Relaxed structures: SrCdAsI

Sheets with different numbers of (0001) layers were taken from layered SrCdAsI, stacked as in the bulk. Indices refer to the conventional cell of the ordered crystal (R-3m). Each sheet stands free in vacuum, and its atoms and in-plane lattice relaxed.

SrCdAsI (R-3m), relaxed in HSE06+D3 (VASP):
{"group": "R-3m", "cell": {"a": 4.516, "c": 44.428}, "sites": [["As", "6c", 0, 0, 0.3746], ["Cd", "6c", 0, 0, 0.3113], ["I", "6c", 0, 0, 0.2073], ["Sr", "6c", 0, 0, 0.0829]]}

SrCdAsI (R-3m), relaxed in rVV10 (our DFT code):
{"group": "R-3m", "cell": {"a": 4.576, "c": 43.795}, "sites": [["As", "6c", 0, 0, 0.3765], ["Cd", "6c", 0, 0, 0.3108], ["I", "6c", 0, 0, 0.2042], ["Sr", "6c", 0, 0, 0.0851]]}

A sheet of SrCdAsI (R-3m), 1 layer, relaxed in HSE06+D3 (VASP):
8
Lattice="4.5139 0 0 -2.2569 3.9091 0 0 0 24.3115" pbc="T T F"
I 0 2.606 6.536
Sr 0 0 8.463
As 2.257 1.303 10.321
Cd 0 2.606 11.177
Cd 2.257 1.303 13.135
As 0 2.606 13.99
Sr 0 0 15.848
I 2.257 1.303 17.775

A sheet of SrCdAsI (R-3m), 1 layer, relaxed in rVV10 (our DFT code):
8
Lattice="4.573 0 0 -2.2865 3.9604 0 0 0 24.3115" pbc="T T F"
I 0 2.64 6.487
Sr 0 0 8.42
As 2.287 1.32 10.266
Cd 0 2.64 11.17
Cd 2.287 1.32 13.142
As 0 2.64 14.045
Sr 0 0 15.891
I 2.287 1.32 17.824

A sheet of SrCdAsI (R-3m), 1 layer, relaxed in r2SCAN+D3(BJ) (our DFT code):
8
Lattice="4.5094 0 0 -2.2547 3.9052 0 0 0 24.3115" pbc="T T F"
I 0 2.603 6.542
Sr 0 0 8.475
As 2.255 1.302 10.323
Cd 0 2.603 11.18
Cd 2.255 1.302 13.132
As 0 2.603 13.988
Sr 0 0 15.836
I 2.255 1.302 17.769

A sheet of SrCdAsI (R-3m), 1 layer, relaxed in r2SCAN+D4 (our DFT code):
8
Lattice="4.5221 0 0 -2.261 3.9162 0 0 0 24.3115" pbc="T T F"
I 0 2.611 6.54
Sr 0 0 8.469
As 2.261 1.305 10.322
Cd 0 2.611 11.177
Cd 2.261 1.305 13.134
As 0 2.611 13.989
Sr 0 0 15.842
I 2.261 1.305 17.772

A sheet of SrCdAsI (R-3m), 2 layers, relaxed in HSE06+D3 (VASP):
16
Lattice="4.5137 0 0 -2.2569 3.909 0 0 0 38.9107" pbc="T T F"
I 0 2.606 6.394
Sr 0 0 8.32
As 2.257 1.303 10.178
Cd 0 2.606 11.033
Cd 2.257 1.303 12.992
As 0 2.606 13.847
Sr 0 0 15.702
I 2.257 1.303 17.622
I 0 0 21.288
Sr 2.257 1.303 23.209
As 0 2.606 25.064
Cd 0 0 25.918
Cd 0 2.606 27.877
As 0 0 28.732
Sr 2.257 1.303 30.59
I 0 2.606 32.517

A sheet of SrCdAsI (R-3m), 2 layers, relaxed in rVV10 (our DFT code):
16
Lattice="4.5756 0 0 -2.2878 3.9626 0 0 0 38.9107" pbc="T T F"
I 0 2.642 6.516
Sr 0 0 8.447
As 2.288 1.321 10.29
Cd 0 2.642 11.191
Cd 2.288 1.321 13.163
As 0 2.642 14.064
Sr 0 0 15.901
I 2.288 1.321 17.824
I 0 0 21.087
Sr 2.288 1.321 23.01
As 0 2.642 24.847
Cd 0 0 25.748
Cd 0 2.642 27.719
As 0 0 28.621
Sr 2.288 1.321 30.464
I 0 2.642 32.394

A sheet of SrCdAsI (R-3m), 2 layers, relaxed in r2SCAN+D3(BJ) (our DFT code):
16
Lattice="4.5085 0 0 -2.2543 3.9045 0 0 0 38.9107" pbc="T T F"
I 0 2.603 6.491
Sr 0 0 8.425
As 2.254 1.301 10.273
Cd 0 2.603 11.131
Cd 2.254 1.301 13.083
As 0 2.603 13.94
Sr 0 0 15.786
I 2.254 1.301 17.715
I 0 0 21.196
Sr 2.254 1.301 23.125
As 0 2.603 24.971
Cd 0 0 25.828
Cd 0 2.603 27.78
As 0 0 28.637
Sr 2.254 1.301 30.486
I 0 2.603 32.42
